Relaxed structures: VCo3S4

In VCo3S4, every V atom was replaced by Nb or Ta. Each began in the structure of VCo3S4, and the atoms and the lattice relaxed within its symmetry.

VCo3S4 (P-43m), relaxed in BEEF-vdW (VASP):
{"group": "P-43m", "cell": {"a": 5.176}, "sites": [["Co", "3c", 0, 0.5, 0.5], ["S", "4e", 0.2529, 0.2529, 0.2529], ["V", "1b", 0.5, 0.5, 0.5]]}

VCo3S4 (P-43m), relaxed in HISS (our DFT code):
{"group": "P-43m", "cell": {"a": 5.106}, "sites": [["Co", "3c", 0, 0.5, 0.5], ["S", "4e", 0.2583, 0.2583, 0.2583], ["V", "1b", 0.5, 0.5, 0.5]]}

NbCo3S4 (P-43m), spin-polarized, not the ground state, relaxed in r2SCAN (our DFT code) (doubtful: the cells may be in different spin or electronic states, so their differences needn't come from the stated change):
{"group": "P-43m", "cell": {"a": 5.363}, "sites": [["Co", "3c", 0, 0.5, 0.5], ["Nb", "1b", 0.5, 0.5, 0.5], ["S", "4e", 0.2481, 0.2481, 0.2481]]}

NbCo3S4 (P-43m), spin-polarized, not the ground state, relaxed in PBEsol (our DFT code) (doubtful: the run may have ended in a false, metastable or unconverged electronic or spin state):
{"group": "P-43m", "cell": {"a": 5.235}, "sites": [["Co", "3c", 0, 0.5, 0.5], ["Nb", "1b", 0.5, 0.5, 0.5], ["S", "4e", 0.2434, 0.2434, 0.2434]]}

TaCo3S4 (P-43m), spin-polarized, not the ground state, relaxed in PBEsol (our DFT code) (doubtful: the run may have ended in a false, metastable or unconverged electronic or spin state):
{"group": "P-43m", "cell": {"a": 5.24}, "sites": [["Co", "3c", 0, 0.5, 0.5], ["S", "4e", 0.2437, 0.2437, 0.2437], ["Ta", "1b", 0.5, 0.5, 0.5]]}

TaCo3S4 (P-43m), spin-polarized, not the ground state, relaxed in BEEF-vdW (VASP) (doubtful: the cells may be in different spin or electronic states, so their differences needn't come from the stated change):
{"group": "P-43m", "cell": {"a": 5.418}, "sites": [["Co", "3c", 0, 0.5, 0.5], ["S", "4e", 0.2505, 0.2505, 0.2505], ["Ta", "1b", 0.5, 0.5, 0.5]]}

TaCo3S4 (P-43m), held on the lattice of VCo3S4, relaxed in r2SCAN (our DFT code):
{"group": "P-43m", "cell": {"a": 5.099}, "sites": [["Co", "3c", 0, 0.5, 0.5], ["S", "4e", 0.2379, 0.2379, 0.2379], ["Ta", "1b", 0.5, 0.5, 0.5]]}

TaCo3S4 (P-43m), held on the lattice of VCo3S4, relaxed in PBEsol (our DFT code):
{"group": "P-43m", "cell": {"a": 5.046}, "sites": [["Co", "3c", 0, 0.5, 0.5], ["S", "4e", 0.2351, 0.2351, 0.2351], ["Ta", "1b", 0.5, 0.5, 0.5]]}

TaCo3S4 (P-43m), held on the lattice of VCo3S4, relaxed in HSE06 (our DFT code):
{"group": "P-43m", "cell": {"a": 5.101}, "sites": [["Co", "3c", 0, 0.5, 0.5], ["S", "4e", 0.2401, 0.2401, 0.2401], ["Ta", "1b", 0.5, 0.5, 0.5]]}
